Relaxed structures from a DFT study of interstitial Mo in InAs (F-43m)

They can include metastable forms and reference structures, such as a clean host or a free molecule. Learned potentials proposed many of the starting structures, and made any amorphous part.

A periodic cell (As27In27Mo, charge +4), relaxed in r2SCAN+rVV10:
55
Lattice="9.1235 0 -9.1235 0 9.1235 -9.1235 9.1235 9.1235 0" pbc="T T T"
As 13.721 13.638 -16.767
As 10.697 10.666 -16.706
As 16.736 16.701 -16.733
In 9.144 6.103 -15.193
As 10.654 7.586 -13.679
As 13.73 10.59 -13.731
As 16.761 13.643 -13.718
As 13.645 16.588 -13.66
As 7.631 10.665 -13.644
As 10.762 13.733 -13.575
In 6.296 6.105 -12.178
In 9.135 9.092 -12.188
In 12.175 11.908 -12.169
Mo 12.168 15.178 -12.168
As 13.575 13.715 -10.763
As 10.66 4.558 -10.66
As 13.683 7.584 -10.655
As 16.712 10.661 -10.693
As 10.673 16.587 -10.693
As 7.634 7.631 -10.596
As 4.593 10.635 -10.621
As 10.611 10.591 -10.612
As 7.572 13.632 -10.617
In 6.137 3.027 -9.068
In 9.143 6.041 -9.148
In 15.2 6.102 -9.142
In 6.108 9.145 -9.101
In 12.191 9.091 -9.139
In 9.134 12.161 -9.126
In 9.05 0.152 -9.032
In 3.033 6.108 -8.913
As 7.608 4.591 -7.604
As 4.615 7.632 -7.574
As 10.595 7.627 -7.643
As 7.612 10.667 -7.603
As 13.643 10.655 -7.621
As 10.622 13.64 -7.573
In 12.19 6.11 -6.312
In 6.187 0.145 -6.172
In 3.06 3.044 -6.05
In 9.095 3.043 -6.125
In 6.067 6.044 -6.069
In 3.021 9.091 -6.073
In 9.111 9.139 -6.102
In 6.09 12.162 -6.086
As 4.553 4.56 -4.553
As 7.575 7.627 -4.615
As 10.623 10.635 -4.589
In 6.053 3.041 -3.061
In 3.047 0.129 -3.04
In 0.036 3.047 -3.032
In 3.046 6.079 -3.042
In 8.904 6.103 -3.025
In 6.077 9.092 -3.022
In 3.035 3.044 -0.036

A periodic cell (As27In27Mo, charge +4, atomic moments summing to 1.7 μB), relaxed in r2SCAN+rVV10:
55
Lattice="9.1235 0 -9.1235 0 9.1235 -9.1235 9.1235 9.1235 0" pbc="T T T"
As 13.733 13.63 -16.79
As 10.72 10.639 -16.719
As 16.741 16.645 -16.746
As 10.663 7.564 -13.686
As 7.632 10.628 -13.653
As 13.733 10.591 -13.734
As 16.752 13.635 -13.72
As 13.639 16.613 -13.678
As 10.745 13.728 -13.648
In 6.293 6.102 -12.178
In 9.158 9.076 -12.191
In 12.184 11.951 -12.183
Mo 12.183 15.199 -12.172
As 10.665 4.546 -10.67
As 13.694 7.566 -10.676
As 16.726 10.627 -10.707
As 13.623 13.717 -10.716
As 10.705 16.618 -10.683
As 7.643 7.626 -10.604
As 4.615 10.639 -10.624
As 10.629 10.595 -10.635
As 7.607 13.627 -10.643
In 9.16 6.046 -9.164
In 12.192 9.076 -9.173
In 6.167 2.975 -9.056
In 6.12 9.138 -9.102
In 9.149 12.151 -9.133
In 9.042 0.117 -9.018
In 3.066 6.075 -8.908
As 10.609 7.627 -7.664
As 7.618 4.594 -7.617
As 4.629 7.628 -7.571
As 13.634 10.629 -7.631
As 7.625 10.663 -7.612
As 10.632 13.63 -7.575
In 12.18 6.076 -6.333
In 6.203 0.11 -6.212
In 9.081 2.991 -6.157
In 3.061 3.038 -6.058
In 6.075 6.042 -6.069
In 0.033 6.067 -6.064
In 3.04 9.073 -6.066
In 9.123 9.129 -6.12
In 6.093 12.153 -6.103
As 4.569 4.542 -4.564
As 7.592 7.618 -4.628
As 10.622 10.636 -4.6
In 6.078 3.039 -3.069
In 3.057 6.056 -3.055
In 3.061 0.159 -3.049
In 0.034 3.046 -3.04
In 8.947 6.101 -3.046
In 6.079 9.075 -3.046
In 6.083 6.065 -0.058
In 3.047 3.041 -0.048

A periodic cell (As27In27Mo, charge +2, atomic moments summing to 1.7 μB), relaxed in r2SCAN+rVV10:
55
Lattice="9.1235 0 -9.1235 0 9.1235 -9.1235 9.1235 9.1235 0" pbc="T T T"
As 13.713 13.647 -16.753
As 10.682 10.682 -16.701
As 16.729 16.735 -16.726
In 9.123 6.091 -15.209
As 10.637 7.587 -13.689
As 13.719 10.559 -13.724
As 7.64 10.691 -13.654
As 16.748 13.649 -13.717
As 13.7 16.663 -13.721
As 10.785 13.738 -13.539
In 6.22 6.076 -12.18
In 12.163 6.093 -12.161
In 9.105 9.089 -12.185
In 12.16 11.908 -12.165
Mo 12.185 15.339 -12.147
As 13.557 13.698 -10.781
As 10.649 4.565 -10.653
As 16.702 10.677 -10.672
As 7.609 7.603 -10.619
As 13.689 7.588 -10.639
As 4.585 10.646 -10.629
As 10.604 10.558 -10.605
As 7.575 13.649 -10.612
As 10.606 16.667 -10.643
In 9.07 0.142 -9.05
In 6.087 3.082 -9.109
In 9.122 6.055 -9.131
In 15.208 6.095 -9.118
In 6.093 9.126 -9.114
In 12.187 9.088 -9.106
In 9.126 12.147 -9.124
In 3.026 6.086 -8.994
As 7.606 4.567 -7.595
As 4.587 7.604 -7.596
As 10.611 7.6 -7.619
As 7.605 10.642 -7.601
As 13.656 10.672 -7.62
As 10.619 13.653 -7.585
In 12.181 6.079 -6.231
In 6.163 0.144 -6.137
In 3.044 3.053 -6.062
In 9.152 3.101 -6.071
In 6.071 6.055 -6.079
In 3.019 9.086 -6.097
In 9.118 9.121 -6.088
In 6.078 12.144 -6.079
As 4.55 4.566 -4.553
As 7.586 7.602 -4.594
As 10.626 10.644 -4.58
In 3.048 0.118 -3.042
In 0.018 3.051 -3.037
In 6.065 3.054 -3.049
In 8.973 6.074 -3.029
In 6.098 9.089 -3.019
In 3.04 3.05 -0.025

A periodic cell (As27In27Mo, charge +2, atomic moments summing to 3.2 μB), relaxed in r2SCAN+rVV10:
55
Lattice="9.1235 0 -9.1235 0 9.1235 -9.1235 9.1235 9.1235 0" pbc="T T T"
As 10.68 10.67 -16.688
As 13.697 13.671 -16.73
As 16.715 16.725 -16.715
In 9.118 6.095 -15.187
In 15.196 12.162 -15.196
As 10.634 7.592 -13.672
As 13.709 10.586 -13.711
As 16.727 13.669 -13.696
As 13.715 16.752 -13.721
As 7.625 10.674 -13.629
As 10.709 13.682 -13.605
In 9.124 3.066 -12.15
In 6.179 6.103 -12.174
In 12.153 6.086 -12.151
In 9.111 9.088 -12.156
In 12.153 11.961 -12.157
Mo 12.17 15.383 -12.142
As 16.685 10.672 -10.677
As 13.604 13.671 -10.704
As 10.636 4.568 -10.637
As 7.598 7.607 -10.604
As 13.672 7.593 -10.636
As 10.598 10.588 -10.6
As 4.581 10.667 -10.605
As 7.579 13.671 -10.611
As 10.589 16.752 -10.599
In 6.078 3.06 -9.102
In 12.154 3.067 -9.124
In 9.116 6.067 -9.116
In 15.19 6.097 -9.119
In 6.084 9.132 -9.098
In 12.159 9.092 -9.112
In 9.113 12.162 -9.112
In 9.037 0.151 -9.034
In 3.009 6.107 -9.005
As 7.593 4.57 -7.588
As 4.58 7.606 -7.583
As 10.604 7.608 -7.603
As 7.594 10.655 -7.591
As 13.63 10.673 -7.622
As 10.61 13.672 -7.581
In 12.173 6.102 -6.181
In 6.152 0.156 -6.148
In 3.03 3.068 -6.061
In 9.117 3.059 -6.075
In 6.065 6.065 -6.062
In 3.026 9.088 -6.071
In 9.102 9.128 -6.08
As 7.584 7.604 -4.577
As 10.604 10.666 -4.58
As 4.543 4.566 -4.545
In 3.034 0.165 -3.032
In 6.063 3.067 -3.032
In 9.01 6.095 -3.014
In 6.075 9.09 -3.025

A periodic cell (As27In27Mo), relaxed in r2SCAN+rVV10:
55
Lattice="9.1235 0 -9.1235 0 9.1235 -9.1235 9.1235 9.1235 0" pbc="T T T"
In 12.198 12.181 -18.207
As 10.655 10.663 -16.713
As 13.736 13.692 -16.663
As 16.74 16.753 -16.739
In 12.17 9.142 -15.2
In 9.179 12.192 -15.161
In 18.203 15.19 -15.222
In 15.203 18.234 -15.208
As 10.641 7.578 -13.712
As 7.598 10.655 -13.696
As 13.7 10.669 -13.683
As 16.632 13.695 -13.728
Mo 13.694 13.76 -13.669
As 13.678 16.71 -13.687
As 10.723 13.714 -13.637
In 12.157 6.088 -12.159
In 9.117 9.11 -12.226
In 15.214 9.138 -12.161
In 6.087 12.168 -12.162
In 18.188 12.181 -12.207
In 6.159 6.208 -12.073
In 12.077 12.052 -12.067
In 9.157 15.203 -12.14
As 10.652 4.522 -10.666
As 4.552 10.651 -10.654
As 13.645 13.702 -10.705
As 7.665 7.632 -10.586
As 13.708 7.58 -10.646
As 10.597 10.554 -10.603
As 16.723 10.655 -10.645
As 7.609 13.68 -10.642
As 10.626 16.757 -10.624
In 15.171 12.178 -9.166
In 12.137 15.198 -9.153
In 9.128 0.044 -9.112
In 9.121 5.988 -9.127
In 6.022 9.106 -9.133
In 12.22 9.107 -9.119
In 9.129 12.178 -9.128
In 6.108 15.199 -9.092
As 10.587 7.621 -7.671
As 7.658 10.546 -7.666
As 7.59 4.524 -7.587
As 4.537 7.58 -7.603
As 13.687 10.653 -7.597
As 10.636 13.68 -7.603
In 12.09 6.193 -6.175
In 6.182 12.036 -6.187
In 3.04 3.048 -6.081
In 6.091 6.089 -6.088
In 9.137 9.103 -6.035
As 4.563 4.567 -4.561
As 10.643 10.655 -4.559
As 7.607 7.582 -4.543
In 12.155 9.111 -3.043

A periodic cell (As27In27Mo, atomic moments summing to 1.7 μB), relaxed in r2SCAN+rVV10:
55
Lattice="9.1235 0 -9.1235 0 9.1235 -9.1235 9.1235 9.1235 0" pbc="T T T"
In 15.245 15.18 -18.154
In 12.185 12.226 -18.132
As 10.662 10.632 -16.709
As 16.704 16.806 -16.698
As 13.786 13.635 -16.558
In 12.196 9.13 -15.173
In 9.236 12.226 -15.192
In 18.146 15.166 -15.234
In 12.31 15.448 -15.074
As 16.558 13.634 -13.756
As 10.618 7.54 -13.731
As 7.678 10.76 -13.656
As 13.696 10.761 -13.691
Mo 13.681 13.513 -13.694
As 13.69 17.188 -13.676
As 10.805 13.653 -13.608
In 9.044 9.017 -12.255
In 15.059 15.431 -12.292
In 18.135 12.211 -12.174
In 12.142 6.088 -12.146
In 9.22 15.179 -12.123
In 11.934 11.949 -11.948
As 13.598 13.639 -10.799
As 7.568 7.506 -10.678
As 10.668 16.806 -10.659
As 10.647 4.515 -10.649
As 13.728 7.54 -10.628
As 10.537 10.362 -10.552
As 16.713 10.621 -10.65
As 4.592 10.759 -10.572
As 7.656 13.684 -10.592
In 5.992 9.017 -9.202
In 15.187 12.216 -9.232
In 12.125 15.171 -9.206
In 9.128 0.019 -9.112
In 9.122 6.011 -9.128
In 12.247 9.021 -9.06
In 9.127 12.075 -9.127
As 7.715 10.347 -7.721
As 13.647 10.752 -7.678
As 7.598 4.518 -7.604
As 4.518 7.54 -7.624
As 10.68 7.502 -7.584
As 10.587 13.678 -7.648
In 6.333 11.936 -6.314
In 6.154 0.266 -6.154
In 3.019 3.105 -6.097
In 6.102 6.086 -6.103
In 9.204 9.009 -6.007
As 4.559 4.585 -4.563
As 10.563 10.75 -4.596
As 7.628 7.539 -4.523
In 6.06 9.127 -3.072
In 2.964 0.263 -2.967
In 6.104 3.113 -3.022

A periodic cell (As27In27Mo, charge -2), relaxed in r2SCAN+rVV10:
55
Lattice="9.1235 0 -9.1235 0 9.1235 -9.1235 9.1235 9.1235 0" pbc="T T T"
In 12.159 12.188 -18.195
In 15.139 15.24 -18.069
As 10.623 10.715 -16.668
As 13.7 13.611 -16.617
As 16.732 16.742 -16.626
In 9.125 6.059 -15.153
In 12.195 9.205 -15.201
In 6.201 9.147 -15.052
In 12.268 14.93 -14.88
As 10.67 7.644 -13.692
As 13.858 10.534 -13.663
As 16.782 13.61 -13.673
As 7.71 10.757 -13.614
As 13.556 16.9 -13.638
As 10.573 13.495 -13.114
In 15.179 15.078 -12.261
In 9.208 9.179 -12.105
Mo 12.499 14.875 -12.055
In 12.649 12.097 -11.983
As 10.733 16.612 -11.567
As 7.605 7.543 -10.757
As 10.669 4.572 -10.652
As 4.48 10.7 -10.688
As 13.716 7.585 -10.607
As 17.032 10.353 -10.607
As 10.834 10.612 -10.593
As 7.439 13.695 -10.514
As 13.588 13.869 -10.028
In 6.032 9.071 -9.293
In 15.325 11.958 -9.317
In 9.169 12.148 -9.228
In 11.588 15.747 -9.226
In 9.11 6.095 -9.117
In 0.379 8.778 -9.024
In 12.184 9.019 -8.969
As 4.408 7.671 -7.765
As 7.626 10.551 -7.768
As 7.602 4.457 -7.697
As 10.562 13.818 -7.739
As 13.8 10.582 -7.583
As 10.761 7.358 -7.463
In 5.932 6.01 -6.386
In 12.213 12.294 -6.362
In 9.148 9.016 -6.206
In 6.211 12.059 -6.117
In 9.247 3.24 -6.008
As 10.485 10.898 -4.907
As 7.416 7.566 -4.84
As 4.535 4.574 -4.652
In 2.955 0.449 -3.365
In 8.672 5.962 -3.214
In 3.067 6.107 -3.063
In 0.033 2.993 -3.007
In 6.045 3.082 -3.049
In 6.223 9.025 -3.016

A periodic cell (As27In27Mo, charge -4), relaxed in r2SCAN+rVV10:
55
Lattice="9.1235 0 -9.1235 0 9.1235 -9.1235 9.1235 9.1235 0" pbc="T T T"
As 13.731 13.619 -16.805
As 10.67 10.817 -16.567
As 16.691 16.735 -16.62
In 12.225 9.185 -15.184
In 11.821 14.459 -15.095
In 6.156 9.105 -14.942
As 13.221 16.751 -14.111
As 16.846 13.547 -13.904
As 7.79 10.786 -13.752
As 10.706 7.619 -13.697
As 13.84 10.634 -13.723
In 15.124 15.208 -12.877
As 10.581 13.186 -12.492
Mo 12.398 14.822 -12.308
In 9.219 9.215 -12.155
In 6.198 12.18 -12.182
In 12.117 18.04 -12.102
In 13.026 12.124 -11.64
As 7.552 7.503 -11.021
As 4.569 10.584 -10.781
As 10.66 4.555 -10.667
As 7.679 13.807 -10.688
As 13.737 7.641 -10.633
As 10.88 10.596 -10.637
As 16.67 10.754 -10.627
As 4.833 5.716 -10.411
As 10.349 17.089 -10.399
In 14.803 12.281 -9.376
In 6.016 8.894 -9.349
In 9.163 12.095 -9.32
In 8.952 6.081 -9.227
In 3.084 12.088 -9.188
In 6.107 15.203 -9.126
In 11.755 15.282 -9.149
In 12.138 9.001 -8.962
In 8.927 0.324 -8.825
As 7.629 10.453 -7.862
As 7.495 4.408 -7.751
As 4.437 7.591 -7.655
As 10.641 7.333 -7.577
As 10.619 13.521 -7.604
As 13.773 10.534 -7.546
In 6.044 6.015 -6.258
In 6.177 12.008 -6.308
In 9.156 9.036 -6.215
In 0.113 6.074 -6.142
In 12.215 12.019 -6.054
In 9.39 3.581 -5.938
As 7.602 7.527 -4.684
As 4.581 4.528 -4.587
As 10.624 10.524 -4.561
In 9.309 6.346 -3.059
In 6.214 9.094 -3.085
In 9.166 12.119 -3.06
In 3.104 6.088 -3.038

A periodic cell (As27In27Mo, charge -4, atomic moments summing to 1.6 μB), relaxed in r2SCAN+rVV10:
55
Lattice="9.1235 0 -9.1235 0 9.1235 -9.1235 9.1235 9.1235 0" pbc="T T T"
As 10.491 10.594 -16.8
As 13.692 13.448 -16.809
As 16.693 16.678 -16.808
In 9.618 12.383 -14.908
As 13.995 16.734 -13.96
As 13.469 10.758 -13.752
As 16.789 13.584 -13.785
As 10.619 7.624 -13.74
As 7.697 10.78 -13.742
In 11.465 12.46 -12.769
In 15.23 15.117 -12.281
In 12.362 17.924 -12.253
In 9.04 9.119 -12.172
In 14.986 9.331 -12.171
In 6.075 12.083 -12.149
Mo 11.715 15.154 -11.824
In 9.028 15.365 -11.494
As 13.546 13.44 -11.099
As 10.547 10.791 -10.807
As 10.653 4.483 -10.677
As 7.604 7.476 -10.671
As 13.613 7.638 -10.669
As 4.625 10.453 -10.685
As 16.513 10.856 -10.615
As 7.458 13.542 -10.448
As 11.011 16.961 -10.124
In 18.032 9.145 -9.312
In 12.15 9.365 -9.33
In 2.994 11.935 -9.218
In 15.049 6.048 -9.097
In 9.194 6.053 -9.082
In 6.16 9.025 -9.054
In 6.018 3.506 -9.046
In 9.061 11.989 -9.002
In 12.377 14.886 -9.035
As 10.806 7.721 -7.855
As 13.732 10.761 -7.703
As 4.663 7.446 -7.524
As 10.662 13.541 -7.543
As 7.821 4.55 -7.388
As 7.784 10.309 -7.381
In 12.368 6.152 -6.363
In 6.249 0.18 -6.219
In 3.031 9.112 -6.242
In 9.143 15.185 -6.151
In 6.141 11.962 -6.113
In 12.167 12.028 -6
In 6.269 6.094 -5.887
In 9.388 8.597 -5.772
As 10.316 6.022 -4.829
As 4.571 4.519 -4.542
As 10.742 10.453 -4.442
As 7.505 7.65 -4.147
In 3.004 6.077 -3.077
In 9.128 12.057 -3.066

A periodic cell (As27In27Mo, charge -3, atomic moments summing to 0.9 μB), relaxed in r2SCAN+rVV10:
55
Lattice="9.1235 0 -9.1235 0 9.1235 -9.1235 9.1235 9.1235 0" pbc="T T T"
In 15.175 15.198 -18.181
As 13.675 13.539 -16.787
As 10.624 10.746 -16.64
As 16.74 16.69 -16.644
In 11.995 14.869 -15.25
In 6.289 9.204 -15.062
In 12.228 9.275 -15.113
As 13.472 16.845 -14.122
As 16.968 13.513 -13.9
As 10.725 7.643 -13.676
As 7.82 10.84 -13.699
As 13.759 10.716 -13.566
As 10.785 13.486 -13.191
In 15.376 15.255 -12.83
Mo 12.707 15.028 -12.413
In 6.083 12.104 -12.174
In 9.293 9.273 -12.146
In 9.058 15.157 -12.088
In 12.08 17.904 -12.108
In 12.841 12.307 -11.562
As 7.625 7.607 -10.979
As 4.496 10.491 -10.78
As 10.639 4.523 -10.675
As 13.7 7.613 -10.611
As 10.828 10.715 -10.574
As 16.647 10.734 -10.636
As 7.531 13.618 -10.564
As 10.306 16.834 -10.481
As 4.947 5.761 -10.395
In 14.761 12.263 -9.418
In 8.934 6.046 -9.281
In 5.998 8.892 -9.313
In 3.042 12.04 -9.215
In 9.088 12.035 -9.118
In 11.892 15.277 -9.08
In 8.951 0.189 -8.969
In 12.15 9.058 -8.98
As 7.418 4.447 -7.811
As 10.559 7.395 -7.658
As 7.536 10.42 -7.719
As 4.421 7.659 -7.574
As 10.661 13.512 -7.582
As 13.778 10.56 -7.542
In 6.006 6.028 -6.232
In 9.246 3.47 -6.128
In 0.178 6.08 -6.139
In 9.102 8.989 -6.121
In 6.126 12.036 -6.15
In 12.193 11.981 -6.025
As 4.553 4.51 -4.583
As 7.556 7.459 -4.608
As 10.653 10.432 -4.533
In 6.161 9.082 -3.064
In 9.192 12.035 -3.056
In 3.08 6.066 -3.029

A periodic cell (As27In27Mo, charge -3, atomic moments summing to 2.4 μB), relaxed in r2SCAN+rVV10:
55
Lattice="9.1235 0 -9.1235 0 9.1235 -9.1235 9.1235 9.1235 0" pbc="T T T"
In 15.138 15.21 -18.147
As 13.626 13.569 -16.724
As 16.793 16.693 -16.685
As 10.638 10.724 -16.63
In 11.894 14.854 -15.167
In 6.359 9.217 -15.101
In 12.205 9.243 -15.064
As 13.58 16.779 -14.131
As 16.822 13.541 -13.855
As 10.698 7.612 -13.666
As 7.831 10.852 -13.69
As 13.734 10.737 -13.561
As 10.771 13.409 -13.11
In 15.484 15.47 -12.713
Mo 12.616 15.097 -12.308
In 9.401 9.349 -12.159
In 6.065 12.083 -12.164
In 12.072 18.016 -12.242
In 12.933 12.377 -11.49
As 7.808 7.718 -10.927
As 4.481 10.467 -10.776
As 10.653 4.492 -10.678
As 13.694 7.62 -10.609
As 16.717 10.665 -10.627
As 10.387 16.746 -10.628
As 10.859 10.767 -10.542
As 7.478 13.607 -10.535
As 5.134 5.971 -10.335
In 5.837 8.656 -9.399
In 14.869 12.266 -9.416
In 9.015 6.058 -9.27
In 3.055 12.035 -9.19
In 11.908 15.163 -9.168
In 9.02 11.973 -9.118
In 9.091 0.12 -9.022
In 12.172 9.092 -8.973
As 7.451 4.506 -7.803
As 7.405 10.344 -7.809
As 10.587 7.433 -7.626
As 10.614 13.492 -7.615
As 4.298 7.594 -7.518
As 13.821 10.585 -7.541
In 5.961 6.026 -6.224
In 9.017 9 -6.184
In 6.097 11.979 -6.188
In 9.254 3.466 -6.131
In 0.136 6.033 -6.113
In 12.189 11.993 -6.068
As 4.537 4.485 -4.575
As 7.519 7.463 -4.626
As 10.573 10.478 -4.628
In 6.143 9.099 -3.07
In 9.149 12.066 -3.071
In 8.976 5.97 -3.016
In 3.078 6.06 -3.023

A periodic cell (As27In27Mo, charge -1, atomic moments summing to 0.8 μB), relaxed in r2SCAN+rVV10:
55
Lattice="9.1235 0 -9.1235 0 9.1235 -9.1235 9.1235 9.1235 0" pbc="T T T"
In 12.172 12.211 -18.201
In 15.188 15.228 -18.178
As 16.799 16.743 -16.759
As 10.651 10.669 -16.716
As 13.686 13.71 -16.665
In 6.234 9.14 -15.159
In 9.27 12.263 -15.119
In 12.291 15.204 -15.039
As 16.814 13.666 -13.765
As 10.647 7.603 -13.703
As 13.745 10.569 -13.721
As 7.683 10.719 -13.648
As 13.633 16.947 -13.632
As 10.713 13.732 -13.363
In 15.214 15.023 -12.265
In 9.123 3.053 -12.171
In 12.169 6.099 -12.167
In 9.083 9.061 -12.159
In 12.224 11.903 -12.102
Mo 12.559 14.958 -12.076
As 10.669 16.668 -11.072
As 7.544 7.501 -10.712
As 4.504 10.693 -10.652
As 10.65 4.571 -10.645
As 13.695 7.603 -10.626
As 10.612 10.503 -10.594
As 16.886 10.525 -10.641
As 7.484 13.654 -10.59
As 13.552 13.341 -10.387
In 0.27 8.962 -9.186
In 6.051 9.096 -9.236
In 9.12 12.15 -9.168
In 12.16 15.308 -9.249
In 6.269 2.906 -9.085
In 9.123 6.102 -9.123
In 12.19 9.07 -9.025
As 10.646 13.763 -7.752
As 4.514 7.636 -7.676
As 7.567 10.612 -7.687
As 7.66 4.539 -7.574
As 13.764 10.597 -7.566
As 10.688 7.497 -7.522
In 6.02 6.071 -6.194
In 9.104 9.104 -6.162
In 12.177 12.247 -6.244
In 3.041 9.129 -6.102
In 6.108 12.154 -6.093
In 9.178 15.197 -6.142
As 10.538 10.806 -4.758
As 7.501 7.628 -4.687
As 4.531 4.576 -4.614
In 2.951 0.298 -3.208
In 6.031 3.046 -3.07
In 8.829 6.033 -3.106
In 6.122 9.116 -3.016

A periodic cell (As27In27Mo, charge -1, atomic moments summing to 2.4 μB), relaxed in r2SCAN+rVV10:
55
Lattice="9.1235 0 -9.1235 0 9.1235 -9.1235 9.1235 9.1235 0" pbc="T T T"
As 10.696 10.689 -16.691
As 13.71 13.69 -16.726
As 16.753 16.724 -16.706
In 9.123 6.089 -15.163
In 6.132 9.136 -15.174
In 9.17 12.205 -15.171
In 12.173 15.188 -15.214
As 10.66 7.621 -13.677
As 13.764 10.584 -13.687
As 7.643 10.669 -13.666
As 16.735 13.662 -13.709
As 13.677 16.745 -13.69
As 10.766 13.635 -13.598
In 15.23 15.134 -12.18
In 9.146 9.138 -12.145
In 12.348 12.017 -12.041
Mo 12.22 14.933 -11.882
As 10.521 16.87 -10.899
As 10.65 4.564 -10.672
As 7.589 7.595 -10.682
As 16.862 10.53 -10.662
As 4.538 10.676 -10.696
As 7.601 13.689 -10.659
As 13.731 7.586 -10.646
As 10.682 10.604 -10.602
As 13.897 13.566 -10.507
In 9.104 6.076 -9.152
In 6.017 9.096 -9.194
In 9.125 12.161 -9.15
In 11.995 15.202 -9.183
In 6.247 2.856 -9.092
In 12.183 3.071 -9.131
In 12.197 9.073 -9.101
In 6.12 15.201 -9.106
In 0.128 9.074 -9.043
As 4.454 7.593 -7.701
As 7.562 10.616 -7.682
As 7.628 4.532 -7.609
As 10.642 7.567 -7.614
As 13.713 10.612 -7.596
As 10.575 13.716 -7.608
In 6.008 6.081 -6.216
In 9.1 9.118 -6.151
In 12.175 12.218 -6.181
In 3.071 9.129 -6.079
In 6.099 12.144 -6.106
As 7.567 7.558 -4.689
As 10.611 10.715 -4.707
As 4.558 4.573 -4.609
In 12.129 9.262 -3.169
In 6.083 3.067 -3.067
In 9.046 6.039 -3.144
In 3.066 6.093 -3.051
In 6.166 9.064 -3.058
In 9.138 12.153 -3.07

A periodic cell (As27In27Mo, charge +1, atomic moments summing to 2.4 μB), relaxed in r2SCAN+rVV10:
55
Lattice="9.1235 0 -9.1235 0 9.1235 -9.1235 9.1235 9.1235 0" pbc="T T T"
In 15.226 15.221 -18.228
As 10.682 10.687 -16.689
As 13.719 13.645 -16.749
As 16.731 16.772 -16.73
In 9.189 12.243 -15.154
In 18.232 15.221 -15.224
As 13.764 16.68 -13.784
As 10.632 7.585 -13.691
As 13.722 10.558 -13.721
As 7.647 10.696 -13.653
As 16.748 13.649 -13.717
As 10.791 13.74 -13.545
In 6.187 6.084 -12.202
In 12.161 6.093 -12.159
In 9.1 9.088 -12.177
In 12.166 11.933 -12.168
Mo 12.169 15.449 -12.165
As 13.555 13.719 -10.778
As 16.688 10.691 -10.674
As 10.648 4.56 -10.649
As 7.607 7.583 -10.623
As 13.694 7.585 -10.634
As 4.577 10.638 -10.631
As 10.611 10.559 -10.61
As 7.578 13.644 -10.615
As 10.542 16.674 -10.578
In 15.162 12.239 -9.156
In 9.089 0.164 -9.079
In 9.109 6.042 -9.116
In 6.082 9.106 -9.121
In 12.182 9.088 -9.1
In 9.125 12.136 -9.124
In 3.003 6.088 -9.023
As 7.605 4.528 -7.595
As 4.58 7.582 -7.597
As 10.619 7.582 -7.617
As 7.608 10.617 -7.602
As 13.653 10.685 -7.633
As 10.616 13.648 -7.583
In 12.201 6.083 -6.202
In 6.139 0.164 -6.122
In 3.037 3.041 -6.061
In 6.083 6.041 -6.09
In 3.026 9.083 -6.1
In 9.128 9.101 -6.077
In 6.087 12.133 -6.083
As 4.548 4.561 -4.553
As 7.587 7.581 -4.586
As 10.638 10.625 -4.564
In 3.054 0.072 -3.03
In 0.018 3.044 -3.043
In 6.064 3.044 -3.045
In 9.004 6.072 -3.017
In 6.105 9.086 -3.021
In 3.044 3.045 -0.016

A periodic cell (As27In27Mo, charge +1, atomic moments summing to 3.9 μB), relaxed in r2SCAN+rVV10:
55
Lattice="9.1235 0 -9.1235 0 9.1235 -9.1235 9.1235 9.1235 0" pbc="T T T"
As 10.667 10.636 -16.722
As 13.696 13.669 -16.738
As 16.725 16.689 -16.727
As 10.647 7.595 -13.682
As 7.608 10.64 -13.661
As 13.696 10.634 -13.698
As 10.619 13.659 -13.716
As 16.731 13.67 -13.698
As 13.714 16.772 -13.72
In 9.127 3.051 -12.162
In 6.155 6.083 -12.17
In 9.136 9.114 -12.162
In 12.168 12.1 -12.164
Mo 12.171 15.224 -12.162
As 13.68 7.595 -10.651
As 16.724 10.633 -10.672
As 10.642 4.558 -10.644
As 7.612 7.612 -10.632
As 10.634 10.635 -10.635
As 4.581 10.659 -10.624
As 7.598 13.674 -10.634
As 13.717 13.653 -10.61
As 10.617 16.772 -10.61
In 9.07 0.051 -9.067
In 6.136 2.989 -9.077
In 12.16 3.048 -9.127
In 9.129 6.081 -9.129
In 6.087 9.124 -9.117
In 12.165 9.114 -9.136
In 9.122 12.163 -9.121
In 3.038 6.082 -9.046
As 7.604 4.574 -7.601
As 4.577 7.61 -7.589
As 10.63 7.614 -7.616
As 7.603 10.644 -7.605
As 13.664 10.636 -7.608
As 10.632 13.67 -7.593
In 12.172 6.085 -6.159
In 6.139 0.052 -6.134
In 3.046 3.047 -6.078
In 9.083 2.995 -6.124
In 0.012 6.079 -6.069
In 6.074 6.073 -6.072
In 3.044 9.112 -6.07
In 9.119 9.125 -6.087
In 6.085 12.161 -6.087
As 4.558 4.556 -4.558
As 7.592 7.609 -4.577
As 10.624 10.658 -4.581
In 3.042 0.102 -3.042
In 6.081 3.051 -3.041
In 3.039 6.076 -3.039
In 9.057 6.089 -3.036
In 6.071 9.11 -3.046
In 6.071 6.08 -0.013
